Crystal record: Sc6AlInN8 (Cm)

This crystal was modelled from Sc3InN4 (C2/m; itself made from ScN by substitution) by replacing 50% of the In by Al in an ordered pattern.

We optimised the atoms and lattice with plane-wave PBEsol in VASP, keeping the symmetry. We then ran r2SCAN (VASP) on the result. For comparison we relaxed it with the machine-learned potential PET-MAD-S 1.6.

Computing times, on virtual CPUs of a shared server
Method | k-points | One run
PBEsol (VASP) | 7×4×7 | 3 min on 4 CPUs
r2SCAN (VASP) | 7×4×7 | 13 min on 2 CPUs
PET-MAD-S 1.6 | n/a | under 1 s on 1 CPU
One run is the wall time to compute the 16-atom cell from scratch, at fixed geometry with those k-points, plus any analysis of its bands, orbitals and charges, which differs between methods.

The crystal is monoclinic (Cm). Its primitive cell in extended XYZ format, in Å:
16
Lattice="-3.1466 0 0 0 -0.5084 5.4351 1.5733 10.3194 0.0084" pbc="T T T"
N -1.573 5.054 1.368
N 0 4.81 4.087
N -1.573 7.478 3.454
N 0 9.985 2.805
N 0 2.427 2.073
N 0 7.711 0.669
N -1.573 9.654 5.328
N -1.573 2.156 4.716
Sc -1.573 3.597 3.063
Sc 0 3.864 0.344
Sc -1.573 6.014 5.102
Sc 0 0.899 3.748
Sc 0 6.272 2.402
Sc -1.573 8.876 1.697
Al 0 8.582 4.408
In -1.573 1.173 1.009

Property | Method and value
Band gap (eV) | PBEsol gives 0.44, r2SCAN gives 0.89
Formation energy (eV/atom) | PBEsol gives −1.665, PET-MAD-S 1.6 gives −1.801
Volume per atom (Å³) | PBEsol gives 11.03, PET-MAD-S 1.6 gives 11.09
Bulk modulus (GPa) | PET-MAD-S 1.6 gives 201
Harmonic-mean electron mass (m_e) | PBEsol gives 0.338, r2SCAN gives 0.348
Harmonic-mean hole mass (m_e) | PBEsol gives 0.42, r2SCAN gives 0.45

In PBEsol the gap is indirect; the valence edge is mainly N p; the conduction edge is mainly Sc d.

At 0 K, PET-MAD-S 1.6 finds no imaginary vibration in a supercell of 64 atoms.